Magnetic moments of KGdW2O8 (C2/c)

The starting structure is Materials Project mp-505647.

Method
VASP relaxed the atoms and the lattice in PBE+U, with PBE PAW potentials (O, K_sv, Gd, W_sv), a 520 eV cutoff, Gaussian smearing of 0.05 eV, U = 6.2 eV on W d, U = 6 eV on Gd f and 4×4×4 k-points along the computed cell's own vectors. The spins are collinear and spin–orbit coupling is left out, so no moment has an orbital part. An atom's moment is the part within a sphere round it, so the atoms' moments needn't add up to the cell's. In a test, a search of spin orders like the one below ended with antiparallel spins for three in four known antiferromagnets, and with parallel ones for seven in eight ferromagnets.

Computing times, on virtual CPUs of a shared server
Method | k-points | Work | Runs | Total CPU time
PBE+U (VASP) | 4×4×4 | 1 cell of 24 atoms, relaxed | 8 | 9.5 h
A total includes any relaxation, mostly from another method's geometry, and further runs for band edges, spin states, other properties or references, whose cells and meshes can differ.

The PBE+U formation energy is against the pure elements, each relaxed by the same method but with no U on W. It includes the fitted corrections of Wang et al. (2021) that the Materials Project uses: −0.687 eV for each O and −4.438 eV for each W. In a test on known compounds, such values lay typically 0.05 eV per atom from measured enthalpies, and over 0.18 in one case of ten. It doesn't show whether the crystal is stable against other compounds.

Structure
The crystal is monoclinic, C2/c (No. 15), with a = 11.127 Å, b = 10.789 Å, c = 7.468 Å, β = 130.6°. These and the sites are of the conventional cell, and the computed one has 24 atoms.

Element | Site | Position | Spin moment in PBE+U (μB)
O | 8f | 0.1401, 0.4024, 0.1915 | −0.01
O | 8f | 0.0149, 0.1101, 0.4659 | −0.01
O | 8f | 0.2929, 0.1502, 0.3740 | −0.01
O | 8f | 0.3137, 0.4402, 0.0598 | 0.00
K | 4e | 0, 0.7137, 1/4 | 0.00
Gd | 4e | 0, 0.2763, 1/4 | 6.84
W | 8f | 0.1947, 0.0050, 0.2066 | 0.00

Results
Property | Method and value
Net spin moment of the 24-atom cell | PBE+U gives 14.00 μB
Formation energy | PBE+U gives −2.679 eV/atom
Volume | PBE+U gives 14.17 Å³ per atom

In PBE+U the state given has parallel spins, and a gap at the computed k-points. Its spins started with sizes of 7 μB on Gd and 0.6 μB on W. The crystal was first relaxed from a start with parallel spins, and one other pattern of signs was then tried at that geometry. The first state is the one given. The other had antiparallel spins that cancel, and lay within 1 meV per atom of Gd of it, above or below. So small a difference leaves the true order open. The relaxation kept the symmetry of the atoms and their starting spins. Any distortions of under 0.02 Å were then averaged out.